Crystal record: CaCd3Zn2O6 (P3m1)

This crystal was built from MgCd3Zn2O6 (P3m1; itself made from ZnO by substitution) by rearranging the Mg and Zn atoms into a pattern of space group P3m1, then replacing Mg by Ca.

PBE: plane-wave DFT (VASP), gave the structure
MACE-MPA-0: machine-learned potential, relaxed for itself

Computing times, on virtual CPUs of a shared server
Method | k-points | One run
PBE (VASP) | 11×11×1 | 3.1 min on 12 CPUs
MACE-MPA-0 | n/a | under 1 s on 1 CPU
One run is the wall time to compute the 24-atom cell from scratch, at fixed geometry with those k-points, plus any analysis of its bands, orbitals and charges, which differs between methods.

Method | Band gap (eV) | Formation energy (eV/atom) | Volume per atom (Å³) | Bulk modulus (GPa)
PBE | 0.07 | −1.407 | 15.63 | n/a
MACE-MPA-0 | n/a | −1.542 | 15.61 | 92

The PBE gap is so narrow that the bands may be crossed or inverted.

At 0 K, MACE-MPA-0 finds no imaginary vibration at the zone centre.

Trigonal, P3m1 (No. 156), with a = 3.552 Å, c = 34.345 Å
O 1c (2/3, 1/3, 0.1512), 1c (2/3, 1/3, 0.6524), 1b (1/3, 2/3, 0.0619), 1b (1/3, 2/3, 0.5637), 1c (2/3, 1/3, 0.3140), 1c (2/3, 1/3, 0.7968), 1b (1/3, 2/3, 0.2404), 1b (1/3, 2/3, 0.7249), 1c (2/3, 1/3, 0.4913), 1c (2/3, 1/3, 0.9732), 1b (1/3, 2/3, 0.4021), 1b (1/3, 2/3, 0.8848)
Ca 1b (1/3, 2/3, 0.1738), 1b (1/3, 2/3, 0.9958)
Zn 1b (1/3, 2/3, 0.6672), 1b (1/3, 2/3, 0.5061), 1c (2/3, 1/3, 0.2568), 1c (2/3, 1/3, 0.7393)
Cd 1c (2/3, 1/3, 0.0866), 1c (2/3, 1/3, 0.5868), 1c (2/3, 1/3, 0.4258), 1c (2/3, 1/3, 0.9085), 1b (1/3, 2/3, 0.3372), 1b (1/3, 2/3, 0.8199)